Relaxed structures: Ti2AlN

In Ti2AlN, every Ti atom was replaced by Zr or W. Each began in the structure of Ti2AlN, and the atoms and the lattice relaxed within its symmetry.

W2AlN (P63/mmc), held on the lattice of Ti2AlN, relaxed in PBEsol:
{"group": "P6_3/mmc", "cell": {"a": 2.964, "c": 13.526}, "sites": [["Al", "2d", "1/3", "2/3", 0.75], ["N", "2a", 0, 0, 0], ["W", "4f", "1/3", "2/3", 0.0925]]}
